Tetragonal TiCu4 from first principles

The starting structure is a calculated one from the Alexandria database (agm002190983).

How was it computed?
Structure relaxed by r2SCAN in our DFT code. Relaxed separately: the hybrid HSE06 (our DFT code) and PBEsol (our DFT code).

Computing times, on virtual CPUs of a shared Intel Xeon server
Method | k-points | One run
r2SCAN (our DFT code) | 11×11×11 | 2 min on 1 CPU
r2SCAN (VASP) | 11×11×11 | not given
PBEsol (our DFT code) | 11×11×11 | 86 s on 1 CPU
r2SCAN+rVV10 (our DFT code) | 11×11×11 | 92 s on 1 CPU
TM (VASP) | 11×11×11 | not given
HSE06 (our DFT code) | 9×9×9 | 93 s on 6 CPUs
PBEsol+DMFT (w2dynamics) | 12×12×12 | not given
One run is the wall time to compute the 5-atom cell from scratch, at fixed geometry with those k-points, plus any analysis of its bands, orbitals and charges, which differs between methods. DMFT's k-points and times are for primitive cells, which can have fewer atoms, and one run covers its bands and all the iterations of its loop.

HSE06 tends to make a metal's bands too wide and its moments too large, so a GGA is often nearer to measurement. The density of states is a broadened average over interpolated bands, and can be 20% or more from the value at the Fermi level itself.

What does the calculation predict?
Property | r2SCAN | HSE06 | PBEsol
Formation energy (eV/atom) | −0.088 | −0.035 | −0.099
Volume per atom (Å³) | 12.32 | 12.63 | 12.14
Bulk modulus (GPa) | n/a | n/a | 163
Density of states at E_F (states/eV per atom) | 0.48 | 0.33 | 0.51
Shear modulus (GPa) | n/a | n/a | 57
Debye temperature from elasticity (K) | n/a | n/a | 384

It has no band gap in r2SCAN. It has none in HSE06 either. Dynamical mean-field theory (PBEsol+DMFT in w2dynamics; U = 3.7 eV and J = 0.57 eV on Ti d) describes the paramagnet at 600 K. Such results depend on U and J. The paramagnet is a Fermi liquid. It has a mass enhancement of 1.2 and no large unscreened d moment.

What has been measured?
The measured lattice constant a is 5.86 Å (quoted by Semboshi et al., 2017; on nanostructures), while r2SCAN gives 5.803 Å. The measured lattice constant c is 3.65 Å (quoted by Semboshi et al., 2017; on nanostructures), while r2SCAN gives 3.658 Å. The measured volume per atom is 12.53 Å³ (quoted by Semboshi et al., 2017; on nanostructures), while r2SCAN gives 12.32 Å³.

What is known of its stability?
At 0 K, r2SCAN finds no imaginary vibration at the zone centre.

Where are the atoms?
The crystal is tetragonal (I4/m). Its primitive cell in extended XYZ format, in Å:
5
Lattice="-2.9013 2.9013 1.8289 2.9013 -2.9013 1.8289 2.9013 2.9013 -1.8289" pbc="T T T"
Ti 0 0 0
Cu 2.328 1.15 0
Cu 0.573 1.751 1.829
Cu 1.15 3.474 0
Cu 1.751 -0.573 1.829